Relaxed structures: ZnS

In ZnS, every Zn atom was replaced by Mg or Cd. Each began in the structure of ZnS, and the atoms and the lattice relaxed within its symmetry.

MgS (R3m), relaxed in PBE+D3(BJ) (SIESTA):
{"group": "R3m", "cell": {"a": 4.026, "c": 68.068}, "sites": [["Mg", "3a", 0, 0, 0.0003], ["Mg", "3a", 0, 0, 0.0957], ["Mg", "3a", 0, 0, 0.1906], ["Mg", "3a", 0, 0, 0.2858], ["Mg", "3a", 0, 0, 0.4765], ["Mg", "3a", 0, 0, 0.5714], ["Mg", "3a", 0, 0, 0.7144], ["S", "3a", 0, 0, 0.0595], ["S", "3a", 0, 0, 0.1545], ["S", "3a", 0, 0, 0.2497], ["S", "3a", 0, 0, 0.4404], ["S", "3a", 0, 0, 0.5353], ["S", "3a", 0, 0, 0.6784], ["S", "3a", 0, 0, 0.9642]]}

CdS (R3m), relaxed in PBE+D3(BJ) (SIESTA):
{"group": "R3m", "cell": {"a": 4.155, "c": 71.09}, "sites": [["Cd", "3a", 0, 0, 0.0001], ["Cd", "3a", 0, 0, 0.0953], ["Cd", "3a", 0, 0, 0.1905], ["Cd", "3a", 0, 0, 0.2858], ["Cd", "3a", 0, 0, 0.4762], ["Cd", "3a", 0, 0, 0.5714], ["Cd", "3a", 0, 0, 0.7143], ["S", "3a", 0, 0, 0.0595], ["S", "3a", 0, 0, 0.1547], ["S", "3a", 0, 0, 0.25], ["S", "3a", 0, 0, 0.4404], ["S", "3a", 0, 0, 0.5357], ["S", "3a", 0, 0, 0.6785], ["S", "3a", 0, 0, 0.9643]]}
